Relaxed structures: In6Al7

One point defect at a time was put into In6Al7: Al vacancy (6-fold site); Al vacancy (12-fold site). The perfect cell has 26 atoms. Its lattice was held, and the atoms relaxed.

In6Al7 (R-3m), relaxed in r2SCAN:
{"group": "R-3m", "cell": {"a": 5.623, "c": 29.736}, "sites": [["Al", "3a", 0, 0, 0], ["Al", "18h", 0, 0.5, 0.5887], ["In", "6c", 0, 0, 0.1657], ["In", "6c", 0, 0, 0.3426], ["In", "6c", 0, 0, 0.4488]]}

A neutral Al vacancy (6-fold site) in In6Al7 (R-3m), 26-atom cell, relaxed in r2SCAN:
{"group": "R-3m", "cell": {"a": 5.623, "c": 59.471}, "sites": [["Al", "3b", 0, 0, 0.5], ["Al", "18h", 0.0022, 0.5011, 0.2071], ["Al", "18h", 0.0032, 0.5016, 0.7029], ["In", "6c", 0, 0, 0.0811], ["In", "6c", 0, 0, 0.169], ["In", "6c", 0, 0, 0.2229], ["In", "6c", 0, 0, 0.2735], ["In", "6c", 0, 0, 0.3258], ["In", "6c", 0, 0, 0.4139]]}

A neutral Al vacancy (6-fold site) in In6Al7 (R-3m), 26-atom cell, relaxed in PBEsol:
{"group": "R-3m", "cell": {"a": 5.568, "c": 60.521}, "sites": [["Al", "3b", 0, 0, 0.5], ["Al", "18h", 0.0001, 0.5, 0.2061], ["Al", "18h", 0.0025, 0.5013, 0.7027], ["In", "6c", 0, 0, 0.0814], ["In", "6c", 0, 0, 0.1711], ["In", "6c", 0, 0, 0.2243], ["In", "6c", 0, 0, 0.2738], ["In", "6c", 0, 0, 0.3259], ["In", "6c", 0, 0, 0.4147]]}

A neutral Al vacancy (12-fold site) in In6Al7 (R-3m), 26-atom cell, relaxed in r2SCAN:
25
Lattice="-5.6232 0 0 2.8116 -4.8699 0 -2.8116 -1.6233 19.8238" pbc="T T T"
Al -5.494 -0.075 0.01
In -2.629 -1.729 0.298
Al -1.54 -3.986 2.34
Al -0.129 -1.543 2.34
In -2.957 -1.539 3.393
In -3.036 -4.74 4.812
In -0.089 -3.195 4.887
In -2.95 -1.543 6.421
Al -1.528 -3.985 7.514
Al -5.748 -1.554 7.514
Al -4.33 -3.993 7.555
In -2.817 -1.62 9.609
Al -0.055 -3.215 9.878
In -2.825 -4.862 10.181
Al 0.036 -4.888 12.205
Al -4.183 -2.457 12.205
Al -1.374 -2.453 12.232
In -2.754 -4.903 13.422
In -5.543 -3.293 14.841
In -2.73 -1.671 14.9
In -2.716 -4.925 16.509
Al -5.513 -4.929 17.531
Al -4.111 -2.501 17.531
Al -6.922 -2.497 17.563
In -2.564 -5.013 19.811

A neutral Al vacancy (12-fold site) in In6Al7 (R-3m), 26-atom cell, relaxed in PBEsol:
25
Lattice="-5.5676 0 0 2.7838 -4.8217 0 -2.7838 -1.6072 20.1738" pbc="T T T"
Al -5.539 -0.017 0.045
In -2.711 -1.649 0.387
Al -1.444 -3.982 2.342
Al -0.057 -1.58 2.342
In -2.854 -1.567 3.486
In -2.899 -4.755 4.91
In -0.021 -3.202 4.99
In -2.842 -1.574 6.495
Al -4.217 -3.994 7.718
Al -1.448 -3.99 7.679
Al -5.62 -1.572 7.679
In -2.805 -1.595 9.706
Al -0.04 -3.191 10.051
In -2.796 -4.815 10.427
Al 0.012 -4.833 12.398
Al -4.159 -2.416 12.398
Al -1.387 -2.414 12.419
In -2.756 -4.838 13.669
In -5.524 -3.24 15.102
In -2.736 -1.635 15.174
In -2.73 -4.853 16.728
Al -5.503 -4.847 17.895
Al -4.121 -2.454 17.895
Al -6.903 -2.443 17.933
In -2.664 -4.891 19.967
